Monoclinic LiCu3Al4O8 from first principles

LiCu3Al4O8 was modelled from LiAlO2 (P41212) by replacing 75% of the Li by Cu in an ordered pattern.

Structure relaxed by PBEsol in the program VASP. Also run on that structure: the hybrid PBE0 (VASP). Relaxed separately: the machine-learned potential SevenNet-l3i5.

Computing times, on virtual CPUs of a shared server
Method | k-points | One run
PBEsol (VASP) | 5×5×4 | 3.3 min on 2 CPUs
r2SCAN (VASP) | 5×5×4 | 8.8 min on 2 CPUs
PBE0 (VASP) | 3×3×2 | 7.6 min on 6 CPUs
SevenNet-l3i5 | n/a | 1.7 s on 1 CPU
One run is the wall time to compute the 16-atom cell from scratch, at fixed geometry with those k-points, plus any analysis of its bands, orbitals and charges, which differs between methods.

The crystal is monoclinic (C2). Its primitive cell in extended XYZ format, in Å:
16
Lattice="0.0056 -3.7249 -3.7809 0.0056 -3.7249 3.7809 -6.3939 0.0009 0" pbc="T T T"
Cu -1.661 -1.935 -0.049
Cu -3.191 -3.724 1.965
Cu -4.722 -5.514 -0.049
Li 0.006 -3.725 -2.322
O -1.367 -3.953 1.437
O -2.933 -6.073 0.283
O -3.45 -1.376 0.283
O -6.208 -1.38 -0.164
O -0.175 -6.069 -0.164
O -1.736 -3.927 -1.393
O -5.016 -3.495 1.437
O -4.646 -3.522 -1.393
Al -3.191 -3.724 -2.392
Al -4.808 -2.464 0.007
Al -1.574 -4.985 0.007
Al 0.006 -3.725 2.506

Li has 4 O at 1.98 to 2.14 Å; Al has 4 O at 1.75 to 1.78 Å.

Property | Method and value
Band gap (eV) | PBEsol gives 1.23, PBE0 gives 3.57
Formation energy (eV/atom) | PBEsol gives −2.154, SevenNet-l3i5 gives −2.107
Volume per atom (Å³) | PBEsol gives 11.26, SevenNet-l3i5 gives 11.72
Bulk modulus (GPa) | SevenNet-l3i5 gives 89
Harmonic-mean electron mass (m_e) | PBEsol gives 0.622

In PBEsol the gap is indirect; the valence edge is mainly Cu d. The force field rigid-ion Morse disagrees on the volume per atom, giving 9.68 Å³.

At 0 K, SevenNet-l3i5 finds no imaginary vibration in a supercell of 64 atoms.